Relaxed structures: FeCo2Pt

In FeCo2Pt, every Pt atom was replaced by Mn, Ni or Pd. Each began in the structure of FeCo2Pt, and the atoms and the lattice relaxed within its symmetry.

FeCo2Mn (Pmmm), held on the lattice of FeCo2Pt, spin-polarized, relaxed in PBEsol:
{"group": "Pmmm", "cell": {"a": 2.617, "b": 3.511, "c": 5.202}, "sites": [["Co", "2t", 0.5, 0.5, 0.2522], ["Fe", "1c", 0, 0, 0.5], ["Mn", "1a", 0, 0, 0]]}
